Relaxed structures: HfMo2N3

One point defect at a time was put into HfMo2N3: Mo vacancy (site 2 of 2); Hf-on-Mo antisite (site 2 of 2); O interstitial. The perfect cell has 36 atoms. Its lattice was held, and the atoms relaxed.

HfMo2N3 (P6322), relaxed in PBEsol:
{"group": "P6_322", "cell": {"a": 5.017, "c": 5.716}, "sites": [["Hf", "2c", "1/3", "2/3", 0.25], ["Mo", "2b", 0, 0, 0.25], ["Mo", "2d", "1/3", "2/3", 0.75], ["N", "6g", 0, 0.3288, 0]]}

HfMo2N3 (P6322), relaxed in r2SCAN+D3(BJ):
{"group": "P6_322", "cell": {"a": 5.036, "c": 5.725}, "sites": [["Hf", "2c", "1/3", "2/3", 0.25], ["Mo", "2b", 0, 0, 0.25], ["Mo", "2d", "1/3", "2/3", 0.75], ["N", "6g", 0, 0.3304, 0]]}

A neutral Mo vacancy (site 2 of 2) in HfMo2N3 (P6322), 36-atom cell, relaxed in r2SCAN:
{"group": "R32", "cell": {"a": 8.756, "c": 17.215}, "sites": [["Hf", "3a", 0, 0, 0], ["Hf", "6c", 0, 0, 0.3469], ["Hf", "9e", 0, 0.6856, 0.5], ["Mo", "6c", 0, 0, 0.1699], ["Mo", "9d", 0, 0.3312, 0], ["Mo", "9d", 0, 0.6683, 0], ["Mo", "9e", 0, 0.3511, 0.5], ["N", "18f", 0.0998, 0.5396, 0.2499], ["N", "18f", 0.1074, 0.8845, 0.9159], ["N", "18f", 0.1078, 0.2207, 0.2514]]}

A neutral Mo vacancy (site 2 of 2) in HfMo2N3 (P6322), 36-atom cell, relaxed in PBEsol:
{"group": "R32", "cell": {"a": 8.689, "c": 17.147}, "sites": [["Hf", "3b", 0, 0, 0.5], ["Hf", "6c", 0, 0, 0.1546], ["Hf", "9d", 0, 0.6836, 0], ["Mo", "6c", 0, 0, 0.3306], ["Mo", "9d", 0, 0.3483, 0], ["Mo", "9e", 0, 0.3323, 0.5], ["Mo", "9e", 0, 0.6674, 0.5], ["N", "18f", 0.0982, 0.5388, 0.75], ["N", "18f", 0.1074, 0.221, 0.7513], ["N", "18f", 0.109, 0.8853, 0.4161]]}

A neutral Mo vacancy (site 2 of 2) in HfMo2N3 (P6322), 36-atom cell, relaxed in r2SCAN+D3(BJ):
{"group": "R32", "cell": {"a": 8.722, "c": 17.174}, "sites": [["Hf", "3a", 0, 0, 0], ["Hf", "6c", 0, 0, 0.3466], ["Hf", "9e", 0, 0.6858, 0.5], ["Mo", "6c", 0, 0, 0.1699], ["Mo", "9d", 0, 0.3291, 0], ["Mo", "9d", 0, 0.67, 0], ["Mo", "9e", 0, 0.3502, 0.5], ["N", "18f", 0.1004, 0.5397, 0.2499], ["N", "18f", 0.107, 0.8844, 0.9153], ["N", "18f", 0.108, 0.221, 0.2517]]}

A neutral Hf-on-Mo antisite (site 2 of 2) in HfMo2N3 (P6322), 36-atom cell, relaxed in r2SCAN:
{"group": "R32", "cell": {"a": 8.756, "c": 17.215}, "sites": [["Hf", "3a", 0, 0, 0], ["Hf", "3b", 0, 0, 0.5], ["Hf", "6c", 0, 0, 0.3328], ["Hf", "9e", 0, 0.6582, 0.5], ["Mo", "6c", 0, 0, 0.166], ["Mo", "9d", 0, 0.3386, 0], ["Mo", "9d", 0, 0.6608, 0], ["Mo", "9e", 0, 0.3409, 0.5], ["N", "18f", 0.1088, 0.5532, 0.2488], ["N", "18f", 0.1097, 0.5531, 0.9153], ["N", "18f", 0.1101, 0.223, 0.9193]]}

A neutral Hf-on-Mo antisite (site 2 of 2) in HfMo2N3 (P6322), 36-atom cell, relaxed in PBEsol:
{"group": "R32", "cell": {"a": 8.689, "c": 17.147}, "sites": [["Hf", "3a", 0, 0, 0], ["Hf", "3b", 0, 0, 0.5], ["Hf", "6c", 0, 0, 0.1673], ["Hf", "9d", 0, 0.6609, 0], ["Mo", "6c", 0, 0, 0.3337], ["Mo", "9d", 0, 0.3377, 0], ["Mo", "9e", 0, 0.3347, 0.5], ["Mo", "9e", 0, 0.6652, 0.5], ["N", "18f", 0.1076, 0.5515, 0.75], ["N", "18f", 0.1089, 0.5521, 0.4162], ["N", "18f", 0.1091, 0.223, 0.4177]]}

A neutral Hf-on-Mo antisite (site 2 of 2) in HfMo2N3 (P6322), 36-atom cell, relaxed in r2SCAN+D3(BJ):
{"group": "R32", "cell": {"a": 8.722, "c": 17.174}, "sites": [["Hf", "3a", 0, 0, 0], ["Hf", "3b", 0, 0, 0.5], ["Hf", "6c", 0, 0, 0.3328], ["Hf", "9e", 0, 0.6585, 0.5], ["Mo", "6c", 0, 0, 0.166], ["Mo", "9d", 0, 0.3382, 0], ["Mo", "9d", 0, 0.6613, 0], ["Mo", "9e", 0, 0.3405, 0.5], ["N", "18f", 0.1085, 0.553, 0.249], ["N", "18f", 0.1096, 0.5531, 0.9154], ["N", "18f", 0.11, 0.223, 0.9191]]}

A neutral O interstitial in HfMo2N3 (P6322), 36-atom cell, relaxed in r2SCAN:
37
Lattice="-2.5276 4.3778 5.7382 -2.5276 -4.3778 5.7382 5.0551 0 5.7382" pbc="T T T"
Mo -0.005 -0.004 1.434
Mo -0.088 0.067 4.333
N 1.755 -0.017 5.576
N -0.818 -1.431 5.817
N -0.842 1.405 5.876
Hf 2.547 -1.471 7.146
Mo 0.316 0.002 7.088
Mo 0.04 -2.977 7.177
Hf -2.503 -1.501 7.192
Mo 2.511 1.419 7.152
Mo -2.739 1.573 7.208
Hf -0.009 2.917 7.16
O -1.036 -0.347 8.501
N 0.864 1.443 8.541
N 0.949 -1.467 8.64
N 3.396 0.006 8.579
N -2.355 0.078 8.623
N -1.701 2.937 8.612
N -1.734 -2.934 8.655
Hf -0.015 -2.859 10.03
Mo 0.086 2.886 10.015
Mo -2.807 -1.497 10.059
Mo 2.537 -1.409 10.065
Mo 0.249 0.007 10.084
Hf 2.543 1.454 10.066
Hf -2.532 1.572 10.099
N -0.848 -1.405 11.405
N -3.408 0.004 11.445
N -0.808 1.441 11.413
N 1.696 -2.903 11.465
N 1.699 2.967 11.456
N 1.69 0.023 11.627
Mo -0.063 0.041 12.909
N 0.724 -1.485 14.279
N -1.682 -0.003 14.367
N 0.764 1.491 14.424
Mo -0.036 -0.024 15.777

A neutral O interstitial in HfMo2N3 (P6322), 36-atom cell, relaxed in PBEsol:
37
Lattice="-2.5084 4.3446 5.7156 -2.5084 -4.3446 5.7156 5.0168 0 5.7156" pbc="T T T"
Mo -0.009 -0.005 1.425
Mo -0.029 0.038 4.303
N 1.739 0.006 5.6
N -0.807 -1.416 5.793
N -0.832 1.388 5.801
Mo 0.039 -2.934 7.149
Hf 2.538 -1.447 7.121
Mo 0.277 -0.008 7.066
Mo 2.499 1.443 7.131
Hf -0.012 2.886 7.135
Hf -2.491 -1.486 7.157
Mo -2.678 1.553 7.164
O -1.04 -0.384 8.482
N 0.846 1.434 8.534
N -1.716 -2.93 8.601
N 0.942 -1.447 8.595
N 3.382 0.012 8.566
N -2.34 0.083 8.576
N -1.695 2.926 8.572
Hf -0.012 -2.837 9.983
Mo -2.759 -1.484 10.025
Mo 2.533 -1.429 10.02
Hf 2.514 1.435 10.026
Mo 0.036 2.899 9.979
Mo 0.209 0.013 10.058
Hf -2.508 1.536 10.058
N 1.681 -2.889 11.422
N -0.846 -1.391 11.375
N -3.389 0.008 11.413
N -0.801 1.436 11.399
N 1.687 2.946 11.395
N 1.67 0.015 11.547
Mo -0.053 0.012 12.857
N 0.716 -1.46 14.26
N -1.668 0.003 14.3
N 0.763 1.469 14.333
Mo -0.032 0.006 15.716

A neutral O interstitial in HfMo2N3 (P6322), 36-atom cell, relaxed in r2SCAN+D3(BJ):
37
Lattice="-2.5179 4.3612 5.7248 -2.5179 -4.3612 5.7248 5.0358 0 5.7248" pbc="T T T"
Mo -0.005 -0.004 1.43
Mo -0.079 0.062 4.322
N 1.749 -0.014 5.568
N -0.815 -1.425 5.805
N -0.841 1.398 5.858
Hf 2.539 -1.463 7.129
Mo 0.311 -0.003 7.072
Mo 2.503 1.419 7.135
Hf -0.009 2.906 7.143
Mo 0.039 -2.962 7.161
Hf -2.495 -1.495 7.175
Mo -2.723 1.568 7.189
O -1.035 -0.353 8.483
N 0.859 1.439 8.524
N -1.725 -2.924 8.632
N 0.945 -1.461 8.618
N 3.384 0.007 8.561
N -2.348 0.079 8.601
N -1.694 2.927 8.591
Hf -0.014 -2.847 10.005
Mo -2.792 -1.493 10.037
Mo 2.531 -1.409 10.042
Hf 2.532 1.446 10.042
Mo 0.078 2.877 9.991
Mo 0.242 0.01 10.062
Hf -2.521 1.563 10.076
N 1.689 -2.892 11.438
N -0.847 -1.399 11.378
N -3.394 0.006 11.419
N -0.805 1.436 11.391
N 1.693 2.957 11.425
N 1.684 0.021 11.596
Mo -0.062 0.035 12.879
N 0.72 -1.478 14.25
N -1.676 -0.002 14.333
N 0.762 1.484 14.385
Mo -0.035 -0.018 15.74
